Crystal record: Ca6Ni3PdRh2 (Immm)

Ca6Ni3PdRh2 was built from Ca2PtPd (Fm-3m) by replacing Pt by Ni, then replacing 66.7% of the Pd by Rh in an ordered pattern.

Method
The geometry is from r2SCAN (500 eV cutoff) under symmetry constraints. Values from PBEsol and the machine-learned potential PET-OMat-S follow a separate relaxation.

Computing times, on virtual CPUs of a shared AMD EPYC server
Method | k-points | One run
r2SCAN | 6×6×6 | 2.1 min on 1 CPU
PBEsol | 6×6×6 | 1.7 min on 1 CPU
r2SCAN+rVV10 | 6×6×6 | 65 s on 1 CPU
PET-OMat-S | n/a | 1.5 s on 1 CPU
One run is the wall time to compute the 12-atom cell from scratch, at fixed geometry with those k-points, plus any analysis of its bands, orbitals and charges, which differs between methods.

The properties listed below are for a state with no moment on Ni. The density of states is a broadened average over interpolated bands, and can be 20% or more from the value at the Fermi level itself.

Structure
Orthorhombic, Immm (No. 71), with a = 4.814 Å, b = 6.870 Å, c = 14.431 Å
Ca 8l (0, 0.252, 0.1683), 4h (0, 0.246, 1/2)
Rh 4i (0, 0, 0.3340)
Pd 2a (0, 0, 0)
Ni 4j (1/2, 0, 0.1675), 2d (0, 1/2, 0)

Stability
At 0 K, r2SCAN finds no imaginary vibration at the zone centre.

Properties
Formation energy (eV/atom): r2SCAN gives −0.140, PBEsol gives −0.124, PET-OMat-S gives −0.176
Volume per atom (Å³): r2SCAN gives 19.89, PBEsol gives 19.27, PET-OMat-S gives 20.36
Bulk modulus (GPa): PBEsol gives 65, PET-OMat-S gives 57
Density of states within 0.4 eV of E_F (states/eV per atom): r2SCAN gives 0.50, PBEsol gives 0.52
Shear modulus (GPa): PBEsol gives 19, PET-OMat-S gives 15
Debye temperature from elasticity (K): PBEsol gives 238, PET-OMat-S gives 213

It has no band gap in r2SCAN.